Tetragonal BeSnO2 from first principles

BeSnO2 was built from BeZnO2 (I-42d) by replacing Zn by Sn.

Structure relaxed by PBEsol in the program VASP. Also run on that structure: mBJ (VASP).

Computing times, on virtual CPUs of a shared server
Method | k-points | One run
PBEsol (VASP) | 12×12×12 | 2.4 min on 2 CPUs
mBJ (VASP) | 12×12×12 | 7 min on 1 CPU
One run is the wall time to compute the 8-atom cell from scratch, at fixed geometry with those k-points, plus any analysis of its bands, orbitals and charges, which differs between methods.

The cell's proportions changed by 33% as it relaxed. A machine-learned potential finds that this structure, once disturbed, distorts and gains at least 193 meV per atom. In PBEsol, the valence edge lies off the points of symmetry and was only roughly located, which at times puts the hole mass 10% or more off.

The crystal is tetragonal (I-42d). Its primitive cell in JSON:
{"lattice_angstrom": [[-2.529, 2.529, 3.5379], [2.529, -2.529, 3.5379], [2.529, 2.529, -3.5379]], "species": ["Be", "Be", "O", "O", "O", "O", "Sn", "Sn"], "fractional": [[0.75, 0.25, 0.5], [0.0, 0.0, 0.0], [0.7531, 0.125, 0.1281], [0.875, 0.0031, 0.6281], [0.375, 0.2469, 0.3719], [0.9969, 0.625, 0.8719], [0.25, 0.75, 0.5], [0.5, 0.5, 0.0]]}

Be has 4 O at 1.66 Å; Sn has 4 O at 2.46 Å.

Band gap (eV): PBEsol gives 0.55, mBJ gives 1.16
Formation energy (eV/atom): PBEsol gives −1.707
Volume per atom (Å³): PBEsol gives 11.31
Harmonic-mean electron mass (m_e): PBEsol gives 0.457, mBJ gives 0.535
Harmonic-mean hole mass (m_e): PBEsol gives 0.59, mBJ gives 0.61

In PBEsol the gap is indirect; the valence edge is mainly O p and Sn s; the conduction edge is mainly Sn p. The machine-learned potential MACE-MPA-0 has no result, as it relaxes the crystal to another structure.